Relaxed structures: Ti3FeN

Films of Ti3FeN with (110) faces were cut to different thicknesses. Each has the bulk's composition, and bare surfaces. Indices refer to the conventional cell of the ordered crystal (Cmcm). The in-plane lattice was held at the bulk's, and all atoms relaxed.

Ti3FeN (Cmcm), relaxed in PBEsol:
{"group": "Cmcm", "cell": {"a": 2.966, "b": 10.331, "c": 8.005}, "sites": [["Fe", "4c", 0, 0.2545, 0.25], ["N", "4a", 0, 0, 0], ["Ti", "4c", 0, 0.0613, 0.75], ["Ti", "8f", 0, 0.3672, 0.5591]]}

Ti3FeN (Cmcm), relaxed in r2SCAN+rVV10:
{"group": "Cmcm", "cell": {"a": 2.981, "b": 10.374, "c": 8.054}, "sites": [["Fe", "4c", 0, 0.2554, 0.25], ["N", "4a", 0, 0, 0], ["Ti", "4c", 0, 0.0615, 0.75], ["Ti", "8f", 0, 0.367, 0.5607]]}

The (110) surface of Ti3FeN (Cmcm), 5.7 Å film, relaxed in r2SCAN:
20
Lattice="8.0759 0 0 0 5.4082 0 0 0 17.9459" pbc="T T F"
Ti 0.16 0.972 6.651
Ti 3.878 0.972 6.651
Ti 2.019 4.128 7.435
N 0.031 4.573 7.382
N 4.007 4.573 7.382
Ti 6.057 4.677 7.545
Fe 6.057 1.542 7.818
Fe 2.019 1.742 7.921
Ti 4.223 2.86 8.592
Ti 7.891 2.86 8.592
Ti 0.185 0.075 9.353
Ti 3.853 0.075 9.353
Fe 6.057 1.193 10.025
Fe 2.019 1.393 10.128
Ti 2.019 3.666 10.401
Ti 6.057 4.215 10.511
N 4.069 3.77 10.564
N 8.045 3.77 10.564
Ti 4.198 1.963 11.295
Ti 7.916 1.963 11.295

The (110) surface of Ti3FeN (Cmcm), 5.7 Å film, relaxed in PBEsol:
20
Lattice="8.0045 0 0 0 5.3744 0 0 0 17.9459" pbc="T T F"
Ti 0.191 0.957 6.659
Ti 3.811 0.957 6.659
Ti 2.001 4.09 7.438
N 0.03 4.533 7.395
N 3.972 4.533 7.395
Ti 6.003 4.681 7.569
Fe 6.003 1.545 7.769
Fe 2.001 1.723 7.946
Ti 4.201 2.84 8.597
Ti 7.806 2.84 8.597
Ti 0.198 0.077 9.349
Ti 3.804 0.077 9.349
Fe 6.003 1.193 10
Fe 2.001 1.372 10.177
Ti 2.001 3.61 10.377
Ti 6.003 4.201 10.508
N 4.032 3.758 10.551
N 7.974 3.758 10.551
Ti 4.194 1.96 11.287
Ti 7.813 1.96 11.287

The (110) surface of Ti3FeN (Cmcm), 5.7 Å film, relaxed in r2SCAN+rVV10:
20
Lattice="8.0544 0 0 0 5.3975 0 0 0 17.9459" pbc="T T F"
Ti 0.16 0.973 6.65
Ti 3.867 0.973 6.65
Ti 2.014 4.118 7.433
N 0.031 4.563 7.382
N 3.996 4.563 7.382
Ti 6.041 4.664 7.545
Fe 6.041 1.543 7.815
Fe 2.014 1.736 7.924
Ti 4.212 2.853 8.596
Ti 7.869 2.853 8.596
Ti 0.185 0.077 9.35
Ti 3.842 0.077 9.35
Fe 6.041 1.193 10.022
Fe 2.014 1.387 10.131
Ti 2.014 3.663 10.401
Ti 6.041 4.208 10.513
N 4.058 3.764 10.564
N 8.024 3.764 10.564
Ti 4.188 1.956 11.296
Ti 7.894 1.956 11.296

The (110) surface of Ti3FeN (Cmcm), 8.6 Å film, relaxed in r2SCAN:
30
Lattice="8.0759 0 0 0 5.4082 0 0 0 20.7975" pbc="T T F"
Ti 0.332 0.946 6.668
Ti 3.706 0.946 6.668
Ti 2.019 4.01 7.364
N 0.045 4.561 7.372
N 3.993 4.561 7.372
Ti 6.057 4.807 7.499
Fe 6.057 1.493 7.735
Fe 2.019 1.735 8.062
Ti 4.331 2.881 8.556
Ti 7.783 2.881 8.556
Ti 0.38 0.086 9.34
Ti 3.658 0.086 9.34
Fe 6.057 1.087 9.898
Ti 2.019 3.289 10.242
N 0 3.759 10.399
N 4.038 3.759 10.399
Ti 6.057 4.23 10.555
Fe 2.019 1.023 10.9
Ti 4.418 2.024 11.457
Ti 7.695 2.024 11.457
Ti 0.293 4.638 12.242
Ti 3.745 4.638 12.242
Fe 6.057 0.376 12.735
Fe 2.019 0.618 13.063
Ti 2.019 2.712 13.298
N 4.083 2.958 13.425
N 8.031 2.958 13.425
Ti 6.057 3.508 13.433
Ti 4.37 1.165 14.13
Ti 7.744 1.165 14.13

The (110) surface of Ti3FeN (Cmcm), 8.6 Å film, relaxed in PBEsol:
30
Lattice="8.0045 0 0 0 5.3744 0 0 0 20.7975" pbc="T T F"
Ti 0.334 0.937 6.685
Ti 3.669 0.937 6.685
Ti 2.001 3.983 7.386
N 0.043 4.527 7.396
N 3.959 4.527 7.396
Ti 6.003 4.775 7.534
Fe 6.003 1.497 7.708
Fe 2.001 1.708 8.098
Ti 4.301 2.863 8.572
Ti 7.705 2.863 8.572
Ti 0.37 0.086 9.344
Ti 3.632 0.086 9.344
Fe 6.003 1.093 9.882
Ti 2.001 3.266 10.234
N 0 3.736 10.399
N 4.002 3.736 10.399
Ti 6.003 4.206 10.563
Fe 2.001 1.004 10.915
Ti 4.372 2.011 11.454
Ti 7.635 2.011 11.454
Ti 0.299 4.609 12.225
Ti 3.703 4.609 12.225
Fe 6.003 0.389 12.7
Fe 2.001 0.601 13.089
Ti 2.001 2.697 13.263
N 4.045 2.944 13.402
N 7.962 2.944 13.402
Ti 6.003 3.489 13.411
Ti 4.336 1.16 14.113
Ti 7.671 1.16 14.113

The (110) surface of Ti3FeN (Cmcm), 8.6 Å film, relaxed in r2SCAN+rVV10:
30
Lattice="8.0544 0 0 0 5.3975 0 0 0 20.7975" pbc="T T F"
Ti 0.333 0.947 6.669
Ti 3.694 0.947 6.669
Ti 2.014 4.001 7.365
N 0.045 4.552 7.379
N 3.982 4.552 7.379
Ti 6.041 4.795 7.503
Fe 6.041 1.492 7.73
Fe 2.014 1.732 8.073
Ti 4.325 2.874 8.561
Ti 7.757 2.874 8.561
Ti 0.383 0.089 9.342
Ti 3.645 0.089 9.342
Fe 6.041 1.088 9.889
Ti 2.014 3.279 10.242
N 0 3.752 10.399
N 4.027 3.752 10.399
Ti 6.041 4.225 10.555
Fe 2.014 1.019 10.908
Ti 4.41 2.017 11.455
Ti 7.672 2.017 11.455
Ti 0.297 4.63 12.237
Ti 3.73 4.63 12.237
Fe 6.041 0.374 12.725
Fe 2.014 0.614 13.067
Ti 2.014 2.709 13.294
N 4.072 2.952 13.419
N 8.009 2.952 13.419
Ti 6.041 3.502 13.433
Ti 4.36 1.16 14.129
Ti 7.721 1.16 14.129

The (110) surface of Ti3FeN (Cmcm), 11.4 Å film, relaxed in r2SCAN:
40
Lattice="8.0759 0 0 0 5.4082 0 0 0 23.6491" pbc="T T F"
Ti 0.366 0.962 6.666
Ti 3.672 0.962 6.666
Ti 2.019 4.029 7.378
N 0.049 4.586 7.382
N 3.989 4.586 7.382
Ti 6.057 4.839 7.47
Fe 6.057 1.537 7.61
Fe 2.019 1.734 8.106
Ti 4.366 2.922 8.546
Ti 7.748 2.922 8.546
Ti 0.42 0.112 9.362
Ti 3.617 0.112 9.362
Fe 6.057 1.119 9.727
Ti 2.019 3.189 10.177
N 4.048 3.759 10.398
N 8.066 3.759 10.398
Ti 6.057 4.342 10.553
Fe 2.019 0.916 11.07
Ti 4.519 2.023 11.445
Ti 7.595 2.023 11.445
Ti 0.481 4.671 12.204
Ti 3.557 4.671 12.204
Fe 6.057 0.37 12.579
Ti 2.019 2.352 13.096
N 0.01 2.935 13.251
N 4.028 2.935 13.251
Ti 6.057 3.506 13.473
Fe 2.019 0.167 13.922
Ti 4.458 1.174 14.287
Ti 7.655 1.174 14.287
Ti 0.328 3.773 15.103
Ti 3.71 3.773 15.103
Fe 6.057 4.96 15.543
Fe 2.019 5.157 16.039
Ti 2.019 1.855 16.179
N 4.087 2.109 16.267
N 8.027 2.109 16.267
Ti 6.057 2.665 16.271
Ti 4.404 0.324 16.983
Ti 7.71 0.324 16.983

The (110) surface of Ti3FeN (Cmcm), 11.4 Å film, relaxed in PBEsol:
40
Lattice="8.0045 0 0 0 5.3744 0 0 0 23.6491" pbc="T T F"
Ti 0.364 0.95 6.69
Ti 3.639 0.95 6.69
Ti 2.001 3.994 7.405
N 0.047 4.553 7.421
N 3.955 4.553 7.421
Ti 6.003 4.814 7.533
Fe 6.003 1.549 7.585
Fe 2.001 1.706 8.136
Ti 4.334 2.897 8.574
Ti 7.673 2.897 8.574
Ti 0.41 0.111 9.371
Ti 3.593 0.111 9.371
Fe 6.003 1.121 9.73
Ti 2.001 3.171 10.191
N 4.008 3.738 10.411
N 7.999 3.738 10.411
Ti 6.003 4.313 10.56
Fe 2.001 0.905 11.085
Ti 4.467 2.011 11.446
Ti 7.54 2.011 11.446
Ti 0.465 4.642 12.203
Ti 3.537 4.642 12.203
Fe 6.003 0.373 12.564
Ti 2.001 2.34 13.089
N 0.006 2.915 13.238
N 3.997 2.915 13.238
Ti 6.003 3.481 13.458
Fe 2.001 0.158 13.919
Ti 4.412 1.168 14.278
Ti 7.595 1.168 14.278
Ti 0.332 3.756 15.075
Ti 3.67 3.756 15.075
Fe 6.003 4.946 15.513
Ti 2.001 1.839 16.117
Fe 2.001 5.103 16.064
N 4.049 2.1 16.228
N 7.958 2.1 16.228
Ti 6.003 2.658 16.244
Ti 4.366 0.329 16.959
Ti 7.641 0.329 16.959

The (110) surface of Ti3FeN (Cmcm), 11.4 Å film, relaxed in r2SCAN+rVV10:
40
Lattice="8.0544 0 0 0 5.3975 0 0 0 23.6491" pbc="T T F"
Ti 0.364 0.961 6.668
Ti 3.663 0.961 6.668
Ti 2.014 4.018 7.384
N 0.048 4.576 7.39
N 3.979 4.576 7.39
Ti 6.041 4.825 7.474
Fe 6.041 1.536 7.612
Fe 2.014 1.729 8.116
Ti 4.359 2.914 8.555
Ti 7.723 2.914 8.555
Ti 0.42 0.114 9.365
Ti 3.607 0.114 9.365
Fe 6.041 1.118 9.73
Ti 2.014 3.183 10.18
N 4.036 3.752 10.402
N 8.045 3.752 10.402
Ti 6.041 4.333 10.557
Fe 2.014 0.915 11.072
Ti 4.505 2.017 11.446
Ti 7.576 2.017 11.446
Ti 0.478 4.665 12.204
Ti 3.549 4.665 12.204
Fe 6.041 0.369 12.577
Ti 2.014 2.348 13.092
N 0.009 2.929 13.247
N 4.018 2.929 13.247
Ti 6.041 3.498 13.469
Fe 2.014 0.166 13.919
Ti 4.447 1.17 14.285
Ti 7.634 1.17 14.285
Ti 0.332 3.767 15.094
Ti 3.695 3.767 15.094
Fe 6.041 4.952 15.533
Fe 2.014 5.145 16.037
Ti 2.014 1.856 16.175
N 4.075 2.106 16.259
N 8.006 2.106 16.259
Ti 6.041 2.663 16.265
Ti 4.392 0.323 16.981
Ti 7.69 0.323 16.981
